Zr3NiIrPdAl3 (P-6)

This crystal was built from Zr3Co2PdAl3 (P-62m) by replacing Co by Ir, then replacing 50% of the Ir by Ni in an ordered pattern.

Method
VASP relaxed the cell in r2SCAN, with PBE PAW potentials (Al, Ni, Zr_sv, Pd, Ir), a 450 eV cutoff, Gaussian smearing of 0.1 eV. A copy was also relaxed with PBEsol (VASP) and the machine-learned potential PET-OMat-S.

Computing times, on virtual CPUs of a shared Intel Xeon server
Method | k-points | One run
r2SCAN (VASP) | 5×5×8 | 3.1 min on 2 CPUs
PBEsol (VASP) | 5×5×8 | 2 min on 1 CPU
TM (VASP) | 5×5×8 | 7.1 min on 1 CPU
LAK (VASP) | 5×5×8 | 3.5 min on 4 CPUs
PET-OMat-S | n/a | under 1 s on 1 CPU
One run is the wall time to compute the 9-atom cell from scratch, at fixed geometry with those k-points, plus any analysis of its bands, orbitals and charges, which differs between methods.

The properties listed below are for a state with no moment on Ni. Optical values are for the mean permittivity over polarisations, from direct transitions, broadened by 0.1 eV or more, and lack excitons, local fields and phonons. They have a k-mesh of their own (8×8×12), which can leave them a few per cent off. Free electrons have Gaussian fillings of 0.2 eV here, and an assumed damping of 0.1 eV. In tests on known metals, the reflectance of orange or red light was typically 5 points off, but up to 30 in coloured ones such as copper and gold. In tests on known crystals, the index and extinction at 193 nm were typically 0.1 off, and at times 0.6.

Structure
The crystal is hexagonal (P-6). Its primitive cell in JSON:
{"lattice_angstrom": [[7.109, 0.0, 0.0], [-3.5545, 6.1566, 0.0], [0.0, 0.0, 3.489]], "species": ["Al", "Al", "Al", "Ni", "Ir", "Zr", "Zr", "Zr", "Pd"], "fractional": [[0.7385, 0.9975, 0.5], [0.259, 0.2615, 0.5], [0.0025, 0.741, 0.5], [0.3333, 0.6667, 0.5], [0.6667, 0.3333, 0.5], [0.4084, 0.9952, 0.0], [0.5869, 0.5916, 0.0], [0.0048, 0.4131, 0.0], [0.0, 0.0, 0.0]]}

Properties
Property | r2SCAN | PBEsol | PET-OMat-S
Formation energy (eV/atom) | −0.856 | −0.803 | −0.789
Volume per atom (Å³) | 16.97 | 16.68 | 17.19
Reflectance at 589 nm (%) | 58.8 | 61.4 | n/a
Refractive index at 589 nm | 3.97 | 3.58 | n/a
Extinction coefficient at 193 nm | 2.05 | 2.09 | n/a

It has no band gap in r2SCAN, and the states at the Fermi level are mainly Zr d and Ni d.

Stability
At 0 K, PET-OMat-S finds a vibration that is very soft or unstable. Its r2SCAN energy of mixing from Zr3Ir2PdAl3 and Zr3Ni2PdAl3 in the P-62m structure is −7 meV/atom.